Trigonal Sb6MoO12 from first principles

Sb6MoO12 was derived from Sc6MoO12 (R-3) by replacing Sc by Sb.

Structure relaxed by HSE06 in our DFT code. Also run on that structure: MS-B86bl (VASP). Relaxed separately: r2SCAN (our DFT code) and the machine-learned potential PET-OMAD-S.

Computing times, on virtual CPUs of a shared AMD EPYC server
Method | k-points | One run
HSE06 (our DFT code) | 3×3×3 | 52 s on 2 CPUs
r2SCAN (our DFT code) | 4×4×4 | 48 s on 1 CPU
MS-B86bl (VASP) | 4×4×4 | not given
mBJ (VASP) | 4×4×4 | not given
PBEsol0 (our DFT code) | 3×3×3 | 56 s on 2 CPUs
PET-OMAD-S | n/a | under 1 s on 1 CPU
One run is the wall time to compute the 19-atom cell from scratch, at fixed geometry with those k-points, plus any analysis of its bands, orbitals and charges, which differs between methods. Semilocal runs correct the energies, forces and stresses of HSE06 (our DFT code) and PBEsol0 (our DFT code) for a coarse k-mesh, and a single run's time leaves them out.

Spin-orbit coupling is left out of the properties listed below, though the crystal holds Sb. MS-B86bl is a meta-GGA “made simple”, meant for molecules on metals. MS-B86bl typically makes a semiconductor's gap 0.8 eV too narrow. The HSE06 k-mesh is coarse, which can put its gap about 0.05 eV off.

data_Sb6MoO12
_symmetry_space_group_name_H-M 'R-3'
_symmetry_Int_Tables_number 148
_cell_length_a 11.03
_cell_length_b 11.03
_cell_length_c 9.306
_cell_angle_alpha 90
_cell_angle_beta 90
_cell_angle_gamma 120
loop_
_atom_site_label
_atom_site_fract_x
_atom_site_fract_y
_atom_site_fract_z
O1 0.1562 0.0383 0.1174
O2 0.1345 0.1714 0.3709
Sb1 0.2063 0.0444 0.3226
Mo1 0 0 0

Sb has 3 O at 1.97 to 1.98 Å; Mo has 6 O at 1.90 Å.

Property | Method and value
Band gap (eV) | HSE06 gives 3.12, r2SCAN gives 2.14, MS-B86bl gives 2.27
Formation energy (eV/atom) | HSE06 gives −1.368, r2SCAN gives −1.513
Volume per atom (Å³) | HSE06 gives 17.20, r2SCAN gives 16.31, PET-OMAD-S gives 15.31
Bulk modulus (GPa) | HSE06 gives 13, r2SCAN gives 23
Shear modulus (GPa) | HSE06 gives 10, r2SCAN gives 13
Debye temperature from elasticity (K) | HSE06 gives 175, r2SCAN gives 204
Highest TO phonon at Γ (cm⁻¹) | PET-OMAD-S gives 804

At 0 K, PBEsol in our DFT code finds no imaginary vibration at the zone centre, though PET-OMAD-S finds almost no stiffness against one strain.